Relaxed structures: ZrV2

The amount of Hf in ZrV2 was varied, by putting it in place of one Zr atom in cells of 24 and 12 atoms. In each cell the atoms and the lattice relaxed.

Hf substituting for Zr in ZrV2 (Fd-3m), 12.5% Hf, relaxed in PBEsol (our DFT code):
{"group": "P-43m", "cell": {"a": 7.252}, "sites": [["Hf", "1a", 0, 0, 0], ["V", "4e", 0.3748, 0.3748, 0.3748], ["V", "12i", 0.1238, 0.1238, 0.3727], ["Zr", "3c", 0, 0.5, 0.5], ["Zr", "4e", 0.2499, 0.2499, 0.7501]]}

Hf substituting for Zr in ZrV2 (Fd-3m), 12.5% Hf, relaxed in r2SCAN+SOC (our DFT code):
{"group": "P-43m", "cell": {"a": 7.327}, "sites": [["Hf", "1a", 0, 0, 0], ["V", "4e", 0.3743, 0.3743, 0.3743], ["V", "12i", 0.1225, 0.1225, 0.3709], ["Zr", "3c", 0, 0.5, 0.5], ["Zr", "4e", 0.2503, 0.2503, 0.7497]]}

Hf substituting for Zr in ZrV2 (Fd-3m), 12.5% Hf, relaxed in PBE (SIESTA):
{"group": "P-43m", "cell": {"a": 7.359}, "sites": [["Hf", "1a", 0, 0, 0], ["V", "4e", 0.3747, 0.3747, 0.3747], ["V", "12i", 0.1237, 0.1237, 0.3726], ["Zr", "3c", 0, 0.5, 0.5], ["Zr", "4e", 0.2499, 0.2499, 0.7501]]}

Hf substituting for Zr in ZrV2 (Fd-3m), 25% Hf, relaxed in PBEsol (our DFT code):
{"group": "P-4m2", "cell": {"a": 5.136, "c": 7.214}, "sites": [["Hf", "1a", 0, 0, 0], ["V", "4j", 0, 0.2484, 0.6274], ["V", "4k", 0.2471, 0.5, 0.8785], ["Zr", "1c", 0.5, 0.5, 0.5], ["Zr", "2g", 0, 0.5, 0.2501]]}

Hf substituting for Zr in ZrV2 (Fd-3m), 25% Hf, relaxed in r2SCAN+SOC (our DFT code):
{"group": "P-4m2", "cell": {"a": 5.215, "c": 7.243}, "sites": [["Hf", "1a", 0, 0, 0], ["V", "4j", 0, 0.2505, 0.6262], ["V", "4k", 0.2391, 0.5, 0.8893], ["Zr", "1c", 0.5, 0.5, 0.5], ["Zr", "2g", 0, 0.5, 0.2516]]}

Hf substituting for Zr in ZrV2 (Fd-3m), 25% Hf, relaxed in PBE (SIESTA):
{"group": "P-4m2", "cell": {"a": 5.223, "c": 7.294}, "sites": [["Hf", "1a", 0, 0, 0], ["V", "4j", 0, 0.2495, 0.6263], ["V", "4k", 0.244, 0.5, 0.882], ["Zr", "1c", 0.5, 0.5, 0.5], ["Zr", "2g", 0, 0.5, 0.2504]]}
